Relaxed structures: Hf2RuZn

In Hf2RuZn, a fraction x of the Hf atoms was replaced by Nb. Every composition used one cell of 8 atoms with 4 of these sites, and the atoms and the lattice relaxed.

Hf2RuZn (P4/mmm), relaxed in OFR2 (VASP):
{"group": "P4/mmm", "cell": {"a": 3.21, "c": 6.581}, "sites": [["Hf", "2g", 0, 0, 0.2437], ["Ru", "1c", 0.5, 0.5, 0], ["Zn", "1d", 0.5, 0.5, 0.5]]}

Hf2RuZn (P4/mmm), relaxed in optB88-vdW (SIESTA):
{"group": "P4/mmm", "cell": {"a": 3.254, "c": 6.58}, "sites": [["Hf", "2g", 0, 0, 0.2441], ["Ru", "1c", 0.5, 0.5, 0], ["Zn", "1d", 0.5, 0.5, 0.5]]}

Hf3NbRu2Zn2 (I4mm), relaxed in PBEsol (our DFT code):
{"group": "I4mm", "cell": {"a": 4.52, "c": 13.014}, "sites": [["Hf", "2a", 0, 0, 0.3776], ["Hf", "2a", 0, 0, 0.6223], ["Hf", "2a", 0, 0, 0.8806], ["Nb", "2a", 0, 0, 0.1217], ["Ru", "4b", 0, 0.5, 0.0016], ["Zn", "4b", 0, 0.5, 0.2472]]}

Hf3NbRu2Zn2 (I4mm), relaxed in r2SCAN+SOC (our DFT code):
{"group": "I4mm", "cell": {"a": 4.546, "c": 13.097}, "sites": [["Hf", "2a", 0, 0, 0.3775], ["Hf", "2a", 0, 0, 0.6225], ["Hf", "2a", 0, 0, 0.8805], ["Nb", "2a", 0, 0, 0.1227], ["Ru", "4b", 0, 0.5, 0.0009], ["Zn", "4b", 0, 0.5, 0.2475]]}

Hf3NbRu2Zn2 (I4mm), relaxed in HSE06 (our DFT code):
{"group": "I4mm", "cell": {"a": 4.53, "c": 13.265}, "sites": [["Hf", "2a", 0, 0, 0.3792], ["Hf", "2a", 0, 0, 0.6217], ["Hf", "2a", 0, 0, 0.8819], ["Nb", "2a", 0, 0, 0.1223], ["Ru", "4b", 0, 0.5, 0.0005], ["Zn", "4b", 0, 0.5, 0.247]]}

HfNbRuZn (I4/mmm), relaxed in PBEsol (our DFT code):
{"group": "I4/mmm", "cell": {"a": 4.395, "c": 13.512}, "sites": [["Hf", "4e", 0, 0, 0.3701], ["Nb", "4e", 0, 0, 0.1305], ["Ru", "4d", 0, 0.5, 0.25], ["Zn", "4c", 0, 0.5, 0]]}

HfNbRuZn (I4/mmm), relaxed in LDA (VASP):
{"group": "I4/mmm", "cell": {"a": 4.361, "c": 13.39}, "sites": [["Hf", "4e", 0, 0, 0.37], ["Nb", "4e", 0, 0, 0.1299], ["Ru", "4d", 0, 0.5, 0.25], ["Zn", "4c", 0, 0.5, 0]]}

HfNbRuZn (I4/mmm), relaxed in OFR2 (VASP):
{"group": "I4/mmm", "cell": {"a": 4.408, "c": 13.45}, "sites": [["Hf", "4e", 0, 0, 0.37], ["Nb", "4e", 0, 0, 0.1297], ["Ru", "4d", 0, 0.5, 0.25], ["Zn", "4c", 0, 0.5, 0]]}

HfNbRuZn (I4/mmm), relaxed in r2SCAN+SOC (our DFT code):
{"group": "I4/mmm", "cell": {"a": 4.452, "c": 13.394}, "sites": [["Hf", "4e", 0, 0, 0.3703], ["Nb", "4e", 0, 0, 0.129], ["Ru", "4d", 0, 0.5, 0.25], ["Zn", "4c", 0, 0.5, 0]]}

HfNbRuZn (I4/mmm), relaxed in HSE06 (our DFT code):
{"group": "I4/mmm", "cell": {"a": 4.442, "c": 13.47}, "sites": [["Hf", "4e", 0, 0, 0.3686], ["Nb", "4e", 0, 0, 0.1292], ["Ru", "4d", 0, 0.5, 0.25], ["Zn", "4c", 0, 0.5, 0]]}

HfNbRuZn (I4/mmm), relaxed in optB88-vdW (SIESTA) (doubtful: it relaxed to a cell whose proportions differ from the given one's by over 8%):
{"group": "I4/mmm", "cell": {"a": 4.634, "c": 12.461}, "sites": [["Hf", "4e", 0, 0, 0.3696], ["Nb", "4e", 0, 0, 0.1222], ["Ru", "4d", 0, 0.5, 0.25], ["Zn", "4c", 0, 0.5, 0]]}

HfNb3Ru2Zn2 (I4mm), unstable to distortion according to a learned potential, relaxed in PBEsol (our DFT code):
{"group": "I4mm", "cell": {"a": 4.26, "c": 14.112}, "sites": [["Hf", "2a", 0, 0, 0.8809], ["Nb", "2a", 0, 0, 0.1183], ["Nb", "2a", 0, 0, 0.3802], ["Nb", "2a", 0, 0, 0.6188], ["Ru", "4b", 0, 0.5, 0.0035], ["Zn", "4b", 0, 0.5, 0.2473]]}

HfNb3Ru2Zn2 (I4mm), unstable to distortion according to a learned potential, relaxed in r2SCAN+SOC (our DFT code):
{"group": "I4mm", "cell": {"a": 4.306, "c": 14.078}, "sites": [["Hf", "2a", 0, 0, 0.8814], ["Nb", "2a", 0, 0, 0.1182], ["Nb", "2a", 0, 0, 0.3793], ["Nb", "2a", 0, 0, 0.6191], ["Ru", "4b", 0, 0.5, 0.0038], ["Zn", "4b", 0, 0.5, 0.2473]]}

HfNb3Ru2Zn2 (I4mm), unstable to distortion according to a learned potential, relaxed in HSE06 (our DFT code):
{"group": "I4mm", "cell": {"a": 4.287, "c": 14.206}, "sites": [["Hf", "2a", 0, 0, 0.8843], ["Nb", "2a", 0, 0, 0.1174], ["Nb", "2a", 0, 0, 0.379], ["Nb", "2a", 0, 0, 0.6166], ["Ru", "4b", 0, 0.5, 0.0049], ["Zn", "4b", 0, 0.5, 0.2464]]}

Nb2RuZn (P4/mmm), relaxed in r2SCAN (our DFT code):
{"group": "P4/mmm", "cell": {"a": 2.964, "c": 7.264}, "sites": [["Nb", "2g", 0, 0, 0.2378], ["Ru", "1c", 0.5, 0.5, 0], ["Zn", "1d", 0.5, 0.5, 0.5]]}

Nb2RuZn (P4/mmm), relaxed in PBEsol (our DFT code):
{"group": "P4/mmm", "cell": {"a": 2.938, "c": 7.245}, "sites": [["Nb", "2g", 0, 0, 0.2381], ["Ru", "1c", 0.5, 0.5, 0], ["Zn", "1d", 0.5, 0.5, 0.5]]}

Nb2RuZn (P4/mmm), relaxed in LDA (VASP):
{"group": "P4/mmm", "cell": {"a": 2.918, "c": 7.195}, "sites": [["Nb", "2g", 0, 0, 0.239], ["Ru", "1c", 0.5, 0.5, 0], ["Zn", "1d", 0.5, 0.5, 0.5]]}

Nb2RuZn (P4/mmm), relaxed in OFR2 (VASP):
{"group": "P4/mmm", "cell": {"a": 2.944, "c": 7.246}, "sites": [["Nb", "2g", 0, 0, 0.2383], ["Ru", "1c", 0.5, 0.5, 0], ["Zn", "1d", 0.5, 0.5, 0.5]]}

Nb2RuZn (P4/mmm), relaxed in r2SCAN+SOC (our DFT code):
{"group": "P4/mmm", "cell": {"a": 2.966, "c": 7.254}, "sites": [["Nb", "2g", 0, 0, 0.2378], ["Ru", "1c", 0.5, 0.5, 0], ["Zn", "1d", 0.5, 0.5, 0.5]]}

Nb2RuZn (P4/mmm), relaxed in HSE06 (our DFT code):
{"group": "P4/mmm", "cell": {"a": 2.955, "c": 7.285}, "sites": [["Nb", "2g", 0, 0, 0.2343], ["Ru", "1c", 0.5, 0.5, 0], ["Zn", "1d", 0.5, 0.5, 0.5]]}
